Relaxed structures: MgZn3O4

In MgZn3O4, one O atom in 16 (site 4 of 4) was replaced by N or Cl. All runs used one cell of 32 atoms, in which the atoms and the lattice relaxed.

N substituting for O (site 4 of 4) in MgZn3O4 (P3m1), 1 in 16, relaxed in PBEsol (VASP):
{"group": "P3m1", "cell": {"a": 6.477, "c": 10.427}, "sites": [["Mg", "1a", 0, 0, 0.995], ["Mg", "3d", 0.5003, 0.0006, 0.9983], ["N", "1a", 0, 0, 0.6906], ["O", "1a", 0, 0, 0.1857], ["O", "1c", "2/3", "1/3", 0.4428], ["O", "1c", "2/3", "1/3", 0.94], ["O", "3d", 0.0025, 0.5012, 0.6917], ["O", "3d", 0.1667, 0.3335, 0.4382], ["O", "3d", 0.1679, 0.3358, 0.9424], ["O", "3d", 0.5007, 0.0014, 0.1884], ["Zn", "1a", 0, 0, 0.5064], ["Zn", "1c", "2/3", "1/3", 0.2518], ["Zn", "1c", "2/3", "1/3", 0.7504], ["Zn", "3d", 0.0024, 0.5012, 0.5001], ["Zn", "3d", 0.1628, 0.3257, 0.7522], ["Zn", "3d", 0.1662, 0.3324, 0.2486]]}

Cl substituting for O (site 4 of 4) in MgZn3O4 (P3m1), 1 in 16, relaxed in PBEsol (VASP):
{"group": "P3m1", "cell": {"a": 6.574, "c": 10.59}, "sites": [["Cl", "1a", 0, 0, 0.683], ["Mg", "1a", 0, 0, 0.0033], ["Mg", "3d", 0.5021, 0.0043, 0.0027], ["O", "1a", 0, 0, 0.1923], ["O", "1c", "2/3", "1/3", 0.4419], ["O", "1c", "2/3", "1/3", 0.9422], ["O", "3d", 0.1673, 0.3346, 0.9477], ["O", "3d", 0.1701, 0.3403, 0.4351], ["O", "3d", 0.5017, 0.0035, 0.1885], ["O", "3d", 0.5017, 0.0035, 0.6902], ["Zn", "1a", 0, 0, 0.4512], ["Zn", "1c", "2/3", "1/3", 0.2541], ["Zn", "1c", "2/3", "1/3", 0.7536], ["Zn", "3d", 0.1704, 0.3408, 0.246], ["Zn", "3d", 0.1904, 0.3807, 0.7647], ["Zn", "3d", 0.5001, 0.0002, 0.4988]]}
